Relaxed structures: ScPdAg

Films of ScPdAg were cut with (100) or (110) faces. Each has the bulk's composition, and bare surfaces. The in-plane lattice was held at the bulk's, and all atoms relaxed.

The (100) surface of ScPdAg (I4mm), 8.5 Å film, relaxed in r2SCAN:
15
Lattice="8.8946 0 0 0 3.451 0 0 0 19.8385" pbc="T T F"
Ag 1.512 1.726 6.398
Sc 4.586 1.726 6.635
Pd 7.45 1.726 6.684
Pd 3.116 0 7.989
Sc 0.013 0 8.2
Ag 6.019 0 8.344
Ag 1.613 1.726 9.919
Sc 4.366 1.726 9.919
Pd 7.676 1.726 9.919
Ag 6.019 0 11.494
Sc 0.013 0 11.638
Pd 3.116 0 11.849
Sc 4.586 1.726 13.203
Pd 7.45 1.726 13.155
Ag 1.512 1.726 13.441

The (100) surface of ScPdAg (I4mm), 8.5 Å film, relaxed in PBEsol:
15
Lattice="8.7979 0 0 0 3.4223 0 0 0 19.8385" pbc="T T F"
Ag 1.497 1.711 6.441
Sc 4.536 1.711 6.656
Pd 7.368 1.711 6.709
Pd 3.079 0 8.029
Sc 0.019 0 8.212
Ag 5.95 0 8.355
Ag 1.595 1.711 9.919
Sc 4.329 1.711 9.919
Pd 7.583 1.711 9.919
Ag 5.95 0 11.483
Sc 0.019 0 11.626
Pd 3.079 0 11.809
Pd 7.368 1.711 13.13
Sc 4.536 1.711 13.182
Ag 1.497 1.711 13.397

The (110) surface of ScPdAg (I4mm), 9.7 Å film, relaxed in r2SCAN:
12
Lattice="4.8805 0 0 -2.4402 4.4473 0 0 0 20.2533" pbc="T T F"
Sc 2.44 0.018 6.501
Ag 0 1.544 6.491
Pd 2.44 3.121 6.643
Pd 0 3.143 8.854
Sc 2.44 4.444 8.93
Ag 2.44 1.564 8.954
Ag 0 1.564 11.299
Sc 0 4.444 11.324
Pd 2.44 3.143 11.4
Pd 0 3.121 13.61
Sc 0 0.018 13.752
Ag 2.44 1.544 13.763

The (110) surface of ScPdAg (I4mm), 9.7 Å film, relaxed in PBEsol:
12
Lattice="4.8399 0 0 -2.4199 4.399 0 0 0 20.2533" pbc="T T F"
Sc 2.42 0.024 6.514
Ag 0 1.529 6.522
Pd 2.42 3.078 6.677
Sc 0 0.005 8.938
Pd 0 3.104 8.859
Ag 2.42 1.545 8.965
Sc 2.42 0.005 11.315
Ag 0 1.545 11.288
Pd 2.42 3.104 11.394
Pd 0 3.078 13.577
Sc 0 0.024 13.739
Ag 2.42 1.529 13.731
